TiRuAl2 (F-43m)

TiRuAl2 was derived from NbRuAl2 (I-4m2; itself made from NbAl3 by substitution) by replacing Nb by Ti.

We optimised the atoms and lattice with plane-wave r2SCAN in our DFT code, keeping the symmetry. We then ran PBE (Quantum ESPRESSO) on the result. For comparison we relaxed it with PBEsol (our DFT code) and the machine-learned potential SevenNet-0.

Computing times, on virtual CPUs of a shared Intel Xeon (Granite Rapids) server
Method | k-points | One run
r2SCAN (our DFT code) | 10×10×10 | 31 s on 1 CPU
r2SCAN (VASP) | 10×10×10 | not given
PBEsol (our DFT code) | 10×10×10 | 26 s on 1 CPU
PBE (Quantum ESPRESSO) | 10×10×10 | not given
r2SCAN+SOC (our DFT code) | 10×10×10 | 3 min on 1 CPU
SevenNet-0 | n/a | under 1 s on 1 CPU
One run is the wall time to compute the 4-atom cell from scratch, at fixed geometry with those k-points, plus any analysis of its bands, orbitals and charges, which differs between methods.

The cell's proportions changed by 38% as it relaxed.

Property | Method and value
Band gap (eV) | r2SCAN gives 0.63, PBEsol gives 0.49, PBE gives 0.47
Formation energy (eV/atom) | r2SCAN gives −0.637, PBEsol gives −0.561, SevenNet-0 gives −0.563
Volume per atom (Å³) | r2SCAN gives 14.30, PBEsol gives 14.16, SevenNet-0 gives 14.74
Bulk modulus (GPa) | PBEsol gives 172
Harmonic-mean electron mass (m_e) | r2SCAN gives 0.438, PBEsol gives 0.424, PBE gives 0.420
Harmonic-mean hole mass (m_e) | r2SCAN gives 0.59, PBEsol gives 0.62, PBE gives 0.61
Shear modulus (GPa) | PBEsol gives 56
Highest TO phonon at Γ (cm⁻¹) | PBEsol gives 380, SevenNet-0 gives 299

In r2SCAN the gap is direct; the valence edge is mainly Ti d and Ru d; the conduction edge is mainly Ti d and Al s.

At 0 K, PBEsol finds no imaginary vibration at the zone centre, though SevenNet-0 finds it unstable, with imaginary vibration at the zone centre (down to 26i cm⁻¹).

The crystal is cubic, F-43m (No. 216), with a = 6.117 Å. Its sites are Al 4b (0, 0, 1/2), 4c (1/4, 1/4, 1/4); Ti 4a (0, 0, 0); Ru 4d (1/4, 1/4, 3/4).